Relaxed structures: Ti3Pt3GeSi2

Shear strain was applied to Ti3Pt3GeSi2 between [1-100] and [0001]. The strain is the decrease of the right angle between them, in hundredths of a radian. Only the atoms relaxed in the strained cells.

Ti3Pt3GeSi2 (P-6), +1.12% shear strain between [1-100] and [0001], relaxed in PBE (VASP):
9
Lattice="5.6289 0.0315 -3.2498 -5.6289 -0.0315 -3.2498 0.0211 3.7696 0" pbc="T T T"
Pt 1.946 0.018 -4.921
Ti -0.449 1.88 -4.568
Ti -3.716 1.865 -3.818
Si -1.876 -0.011 -3.25
Si 1.887 1.895 -3.25
Pt 0.415 3.769 -2.474
Pt 3.31 3.784 -2.354
Ti -1.432 1.877 -1.363
Ge 0 0 0

Ti3Pt3GeSi2 (P-6), +2.25% shear strain between [1-100] and [0001], relaxed in PBE (VASP):
9
Lattice="5.6289 0.0633 -3.2498 -5.6289 -0.0633 -3.2498 0.0424 3.7696 0" pbc="T T T"
Ge 0.042 3.769 -6.499
Pt 1.946 0.036 -4.921
Ti -0.438 1.875 -4.569
Ti -3.705 1.846 -3.818
Si 1.898 1.906 -3.25
Si -1.876 -0.021 -3.25
Pt 0.436 3.768 -2.474
Pt 3.331 3.799 -2.354
Ti -1.422 1.87 -1.364

Ti3Pt3GeSi2 (P-6), +3.38% shear strain between [1-100] and [0001], relaxed in PBE (VASP):
9
Lattice="5.6289 0.0951 -3.2498 -5.6289 -0.0951 -3.2498 0.0637 3.7696 0" pbc="T T T"
Ge 0.063 3.769 -6.498
Pt 1.947 0.055 -4.921
Ti -0.428 1.87 -4.569
Ti -3.694 1.826 -3.819
Si 1.909 1.917 -3.251
Si -1.812 3.737 -3.25
Pt 0.457 3.768 -2.473
Pt 3.351 3.813 -2.354
Ti -1.411 1.863 -1.364
